Relaxed structures: BaGe2

In BaGe2, every Ge atom was replaced by Ga, Sn or Au. Each began in the structure of BaGe2, and the atoms and the lattice relaxed within its symmetry.

BaGe2 (P6/mmm), relaxed in PBEsol (our DFT code):
{"group": "P6/mmm", "cell": {"a": 4.449, "c": 4.762}, "sites": [["Ba", "1a", 0, 0, 0], ["Ge", "2d", "1/3", "2/3", 0.5]]}

BaGe2 (P6/mmm), relaxed in LDA (VASP):
{"group": "P6/mmm", "cell": {"a": 4.422, "c": 4.704}, "sites": [["Ba", "1a", 0, 0, 0], ["Ge", "2d", "1/3", "2/3", 0.5]]}

BaGe2 (P6/mmm), relaxed in SOGGA11 (VASP):
{"group": "P6/mmm", "cell": {"a": 4.523, "c": 4.97}, "sites": [["Ba", "1a", 0, 0, 0], ["Ge", "2d", "1/3", "2/3", 0.5]]}

BaGe2 (P6/mmm), relaxed in r2SCAN+SOC (our DFT code):
{"group": "P6/mmm", "cell": {"a": 4.481, "c": 4.883}, "sites": [["Ba", "1a", 0, 0, 0], ["Ge", "2d", "1/3", "2/3", 0.5]]}

BaGe2 (P6/mmm), relaxed in HSE06 (our DFT code):
{"group": "P6/mmm", "cell": {"a": 4.46, "c": 4.924}, "sites": [["Ba", "1a", 0, 0, 0], ["Ge", "2d", "1/3", "2/3", 0.5]]}

BaGa2 (P6/mmm), relaxed in r2SCAN (our DFT code):
{"group": "P6/mmm", "cell": {"a": 4.405, "c": 5.154}, "sites": [["Ba", "1a", 0, 0, 0], ["Ga", "2d", "1/3", "2/3", 0.5]]}

BaGa2 (P6/mmm), relaxed in SOGGA11 (VASP):
{"group": "P6/mmm", "cell": {"a": 4.505, "c": 5.305}, "sites": [["Ba", "1a", 0, 0, 0], ["Ga", "2d", "1/3", "2/3", 0.5]]}

BaGa2 (P6/mmm), relaxed in r2SCAN+SOC (our DFT code):
{"group": "P6/mmm", "cell": {"a": 4.405, "c": 5.15}, "sites": [["Ba", "1a", 0, 0, 0], ["Ga", "2d", "1/3", "2/3", 0.5]]}

BaGa2 (P6/mmm), relaxed in HSE06 (our DFT code):
{"group": "P6/mmm", "cell": {"a": 4.432, "c": 5.159}, "sites": [["Ba", "1a", 0, 0, 0], ["Ga", "2d", "1/3", "2/3", 0.5]]}

BaSn2 (P6/mmm), unstable to distortion according to a learned potential, relaxed in SOGGA11 (VASP):
{"group": "P6/mmm", "cell": {"a": 5.111, "c": 5.113}, "sites": [["Ba", "1a", 0, 0, 0], ["Sn", "2d", "1/3", "2/3", 0.5]]}

BaSn2 (P6/mmm), unstable to distortion according to a learned potential, relaxed in r2SCAN+SOC (our DFT code):
{"group": "P6/mmm", "cell": {"a": 5.044, "c": 4.902}, "sites": [["Ba", "1a", 0, 0, 0], ["Sn", "2d", "1/3", "2/3", 0.5]]}

BaSn2 (P6/mmm), unstable to distortion according to a learned potential, relaxed in HSE06 (our DFT code):
{"group": "P6/mmm", "cell": {"a": 5.03, "c": 4.91}, "sites": [["Ba", "1a", 0, 0, 0], ["Sn", "2d", "1/3", "2/3", 0.5]]}

BaAu2 (P6/mmm), relaxed in LDA (VASP):
{"group": "P6/mmm", "cell": {"a": 4.743, "c": 4.031}, "sites": [["Au", "2d", "1/3", "2/3", 0.5], ["Ba", "1a", 0, 0, 0]]}

BaAu2 (P6/mmm), relaxed in SOGGA11 (VASP):
{"group": "P6/mmm", "cell": {"a": 4.821, "c": 4.366}, "sites": [["Au", "2d", "1/3", "2/3", 0.5], ["Ba", "1a", 0, 0, 0]]}

BaAu2 (P6/mmm), relaxed in r2SCAN+SOC (our DFT code):
{"group": "P6/mmm", "cell": {"a": 4.811, "c": 4.219}, "sites": [["Au", "2d", "1/3", "2/3", 0.5], ["Ba", "1a", 0, 0, 0]]}

BaAu2 (P6/mmm), relaxed in HSE06 (our DFT code):
{"group": "P6/mmm", "cell": {"a": 4.882, "c": 4.185}, "sites": [["Au", "2d", "1/3", "2/3", 0.5], ["Ba", "1a", 0, 0, 0]]}

BaAu2 (P6/mmm), held on the lattice of BaGe2, relaxed in r2SCAN (our DFT code):
{"group": "P6/mmm", "cell": {"a": 4.483, "c": 4.885}, "sites": [["Au", "2d", "1/3", "2/3", 0.5], ["Ba", "1a", 0, 0, 0]]}

BaAu2 (P6/mmm), held on the lattice of BaGe2, relaxed in PBEsol (our DFT code):
{"group": "P6/mmm", "cell": {"a": 4.449, "c": 4.762}, "sites": [["Au", "2d", "1/3", "2/3", 0.5], ["Ba", "1a", 0, 0, 0]]}

BaAu2 (P6/mmm), held on the lattice of BaGe2, relaxed in SOGGA11 (VASP):
{"group": "P6/mmm", "cell": {"a": 4.523, "c": 4.97}, "sites": [["Au", "2d", "1/3", "2/3", 0.5], ["Ba", "1a", 0, 0, 0]]}

BaAu2 (P6/mmm), held on the lattice of BaGe2, relaxed in r2SCAN+SOC (our DFT code):
{"group": "P6/mmm", "cell": {"a": 4.481, "c": 4.883}, "sites": [["Au", "2d", "1/3", "2/3", 0.5], ["Ba", "1a", 0, 0, 0]]}

BaAu2 (P6/mmm), held on the lattice of BaGe2, relaxed in HSE06 (our DFT code):
{"group": "P6/mmm", "cell": {"a": 4.46, "c": 4.924}, "sites": [["Au", "2d", "1/3", "2/3", 0.5], ["Ba", "1a", 0, 0, 0]]}
